Relaxed structures: AsB3O6

A uniaxial stress strained AsB3O6 along [001]. Positive strain is tensile. The atoms and the rest of the lattice relaxed, so that the only stress is the imposed one.

AsB3O6 (C2), relaxed in r2SCAN (VASP):
{"group": "C2", "cell": {"a": 6.993, "b": 5.069, "c": 6.28, "beta": 105.69}, "sites": [["As", "2a", 0, 0.9358, 0], ["B", "2b", 0, 0.7184, 0.5], ["B", "4c", 0.2459, 0.5592, 0.2966], ["O", "4c", 0.0906, 0.8969, 0.6936], ["O", "4c", 0.1519, 0.554, 0.4556], ["O", "4c", 0.1928, 0.7054, 0.1052]]}

AsB3O6 (C2), +1% uniaxial strain along [001], relaxed in r2SCAN (VASP):
{"group": "C2", "cell": {"a": 6.976, "b": 5.076, "c": 6.343, "beta": 105.6}, "sites": [["As", "2a", 0, 0.9332, 0], ["B", "2b", 0, 0.7202, 0.5], ["B", "4c", 0.2457, 0.5593, 0.2969], ["O", "4c", 0.0905, 0.897, 0.6928], ["O", "4c", 0.1522, 0.5564, 0.4551], ["O", "4c", 0.1923, 0.7031, 0.1058]]}

AsB3O6 (C2), +1% uniaxial strain along [001], relaxed in PBEsol (GPAW):
{"group": "C2", "cell": {"a": 6.868, "b": 5.236, "c": 6.352, "beta": 105.09}, "sites": [["As", "2a", 0, 0.924, 0], ["B", "2b", 0, 0.7258, 0.5], ["B", "4c", 0.2481, 0.5603, 0.2964], ["O", "4c", 0.0884, 0.896, 0.6929], ["O", "4c", 0.1566, 0.5666, 0.4585], ["O", "4c", 0.1974, 0.6947, 0.1029]]}

AsB3O6 (C2), +1% uniaxial strain along [001], relaxed in LDA (VASP):
{"group": "C2", "cell": {"a": 6.957, "b": 4.938, "c": 6.264, "beta": 105.04}, "sites": [["As", "2a", 0, 0.9438, 0], ["B", "2b", 0, 0.717, 0.5], ["B", "4c", 0.2474, 0.5597, 0.2964], ["O", "4c", 0.0867, 0.8978, 0.6931], ["O", "4c", 0.1528, 0.5501, 0.4563], ["O", "4c", 0.1942, 0.7046, 0.1036]]}

AsB3O6 (C2), +2% uniaxial strain along [001], relaxed in r2SCAN (VASP):
{"group": "C2", "cell": {"a": 6.961, "b": 5.084, "c": 6.405, "beta": 105.51}, "sites": [["As", "2a", 0, 0.9305, 0], ["B", "2b", 0, 0.7219, 0.5], ["B", "4c", 0.2456, 0.5594, 0.2973], ["O", "4c", 0.0905, 0.8973, 0.692], ["O", "4c", 0.1524, 0.5588, 0.4546], ["O", "4c", 0.1918, 0.7008, 0.1065]]}

AsB3O6 (C2), +2% uniaxial strain along [001], relaxed in PBEsol (GPAW):
{"group": "C2", "cell": {"a": 6.849, "b": 5.247, "c": 6.416, "beta": 104.94}, "sites": [["As", "2a", 0, 0.9208, 0], ["B", "2b", 0, 0.7278, 0.5], ["B", "4c", 0.2481, 0.5605, 0.2968], ["O", "4c", 0.0882, 0.8963, 0.692], ["O", "4c", 0.157, 0.5693, 0.458], ["O", "4c", 0.197, 0.6921, 0.1036]]}

AsB3O6 (C2), +2% uniaxial strain along [001], relaxed in LDA (VASP):
{"group": "C2", "cell": {"a": 6.936, "b": 4.953, "c": 6.326, "beta": 104.93}, "sites": [["As", "2a", 0, 0.9404, 0], ["B", "2b", 0, 0.7191, 0.5], ["B", "4c", 0.2473, 0.5598, 0.2966], ["O", "4c", 0.0866, 0.898, 0.6924], ["O", "4c", 0.1534, 0.5532, 0.4559], ["O", "4c", 0.1937, 0.7017, 0.1041]]}

AsB3O6 (C2), +3% uniaxial strain along [001], relaxed in r2SCAN (VASP):
{"group": "C2", "cell": {"a": 6.947, "b": 5.091, "c": 6.468, "beta": 105.43}, "sites": [["As", "2a", 0, 0.9278, 0], ["B", "2b", 0, 0.7237, 0.5], ["B", "4c", 0.2454, 0.5596, 0.2978], ["O", "4c", 0.0905, 0.8976, 0.6911], ["O", "4c", 0.1526, 0.5611, 0.4541], ["O", "4c", 0.1912, 0.6986, 0.1072]]}

AsB3O6 (C2), +3% uniaxial strain along [001], relaxed in PBEsol (GPAW):
{"group": "C2", "cell": {"a": 6.83, "b": 5.258, "c": 6.479, "beta": 104.79}, "sites": [["As", "2a", 0, 0.9176, 0], ["B", "2b", 0, 0.7298, 0.5], ["B", "4c", 0.248, 0.5607, 0.2971], ["O", "4c", 0.0881, 0.8967, 0.6912], ["O", "4c", 0.1574, 0.5719, 0.4575], ["O", "4c", 0.1965, 0.6896, 0.1043]]}

AsB3O6 (C2), +3% uniaxial strain along [001], relaxed in LDA (VASP):
{"group": "C2", "cell": {"a": 6.915, "b": 4.966, "c": 6.389, "beta": 104.81}, "sites": [["As", "2a", 0, 0.9371, 0], ["B", "2b", 0, 0.7213, 0.5], ["B", "4c", 0.2472, 0.56, 0.2969], ["O", "4c", 0.0864, 0.8983, 0.6916], ["O", "4c", 0.1538, 0.5562, 0.4556], ["O", "4c", 0.1933, 0.6988, 0.1046]]}

AsB3O6 (C2), +3% uniaxial strain along [001], other dimensions held, relaxed in r2SCAN (VASP):
{"group": "C2", "cell": {"a": 7.007, "b": 5.069, "c": 6.469, "beta": 106.12}, "sites": [["As", "2a", 0, 0.9311, 0], ["B", "2b", 0, 0.7215, 0.5], ["B", "4c", 0.2442, 0.5591, 0.2984], ["O", "4c", 0.0927, 0.8969, 0.6909], ["O", "4c", 0.1505, 0.5578, 0.4526], ["O", "4c", 0.1908, 0.7024, 0.1089]]}

AsB3O6 (C2), +3% uniaxial strain along [001], other dimensions held, relaxed in PBEsol (GPAW):
{"group": "C2", "cell": {"a": 6.904, "b": 5.224, "c": 6.478, "beta": 105.69}, "sites": [["As", "2a", 0, 0.9221, 0], ["B", "2b", 0, 0.7268, 0.5], ["B", "4c", 0.2465, 0.5601, 0.2979], ["O", "4c", 0.0907, 0.8959, 0.6911], ["O", "4c", 0.1548, 0.5675, 0.4558], ["O", "4c", 0.1959, 0.6945, 0.1063]]}

AsB3O6 (C2), +3% uniaxial strain along [001], other dimensions held, relaxed in LDA (VASP):
{"group": "C2", "cell": {"a": 6.994, "b": 4.922, "c": 6.389, "beta": 105.58}, "sites": [["As", "2a", 0, 0.942, 0], ["B", "2b", 0, 0.7182, 0.5], ["B", "4c", 0.2458, 0.5595, 0.2976], ["O", "4c", 0.0889, 0.8977, 0.6914], ["O", "4c", 0.1511, 0.5513, 0.4536], ["O", "4c", 0.1925, 0.7039, 0.1065]]}
